Relaxed structures: IrSn

In IrSn, a fraction x of the Sn atoms was replaced by Pb. Every composition used one cell of 8 atoms with 4 of these sites, and the atoms and the lattice relaxed.

IrSn (Cmcm), relaxed in BEEF-vdW (VASP):
{"group": "Cmcm", "cell": {"a": 4.047, "b": 7.001, "c": 5.71}, "sites": [["Ir", "4a", 0, 0, 0], ["Sn", "4c", 0, 0.3336, 0.25]]}

Ir4Sn3Pb (Imm2), relaxed in PBEsol (Quantum ESPRESSO):
{"group": "Imm2", "cell": {"a": 4.012, "b": 11.223, "c": 6.925}, "sites": [["Ir", "4d", 0, 0.1278, 0.9916], ["Ir", "4d", 0, 0.3739, 0.0084], ["Pb", "2b", 0, 0.5, 0.6665], ["Sn", "2a", 0, 0, 0.6655], ["Sn", "4d", 0, 0.2458, 0.334]]}

Ir4Sn3Pb (Imm2), relaxed in BEEF-vdW (VASP):
{"group": "Imm2", "cell": {"a": 4.086, "b": 11.471, "c": 7.06}, "sites": [["Ir", "4d", 0, 0.1287, 0.9899], ["Ir", "4d", 0, 0.3736, 0.0101], ["Pb", "2b", 0, 0.5, 0.6664], ["Sn", "2a", 0, 0, 0.6659], ["Sn", "4d", 0, 0.245, 0.3338]]}

Ir2SnPb (Amm2), relaxed in r2SCAN (VASP):
{"group": "Amm2", "cell": {"a": 5.687, "b": 4.061, "c": 7.031}, "sites": [["Ir", "4c", 0.2592, 0, 0], ["Pb", "2a", 0, 0, 0.3334], ["Sn", "2b", 0.5, 0, 0.6666]]}

Ir2SnPb (Amm2), relaxed in PBEsol (Quantum ESPRESSO):
{"group": "Amm2", "cell": {"a": 5.629, "b": 4.038, "c": 6.99}, "sites": [["Ir", "4c", 0.2422, 0, 0], ["Pb", "2b", 0.5, 0, 0.6665], ["Sn", "2a", 0, 0, 0.3334]]}

Ir2SnPb (Amm2), relaxed in BEEF-vdW (VASP):
{"group": "Amm2", "cell": {"a": 5.764, "b": 4.119, "c": 7.139}, "sites": [["Ir", "4c", 0.2397, 0, 0], ["Pb", "2b", 0.5, 0, 0.6668], ["Sn", "2a", 0, 0, 0.3332]]}

Ir4SnPb3 (Imm2), relaxed in PBEsol (Quantum ESPRESSO):
{"group": "Imm2", "cell": {"a": 4.08, "b": 11.236, "c": 7.059}, "sites": [["Ir", "4d", 0, 0.1237, 0.9918], ["Ir", "4d", 0, 0.3776, 0.0081], ["Pb", "2b", 0, 0.5, 0.6668], ["Pb", "4d", 0, 0.2463, 0.3336], ["Sn", "2a", 0, 0, 0.6661]]}

Ir4SnPb3 (Imm2), relaxed in BEEF-vdW (VASP):
{"group": "Imm2", "cell": {"a": 4.171, "b": 11.494, "c": 7.229}, "sites": [["Ir", "4d", 0, 0.1232, 0.99], ["Ir", "4d", 0, 0.3785, 0.0099], ["Pb", "2b", 0, 0.5, 0.6669], ["Pb", "4d", 0, 0.2456, 0.3335], ["Sn", "2a", 0, 0, 0.6664]]}

IrPb (Cmcm), relaxed in BEEF-vdW (VASP):
{"group": "Cmcm", "cell": {"a": 4.224, "b": 7.329, "c": 5.729}, "sites": [["Ir", "4a", 0, 0, 0], ["Pb", "4c", 0, 0.3331, 0.25]]}
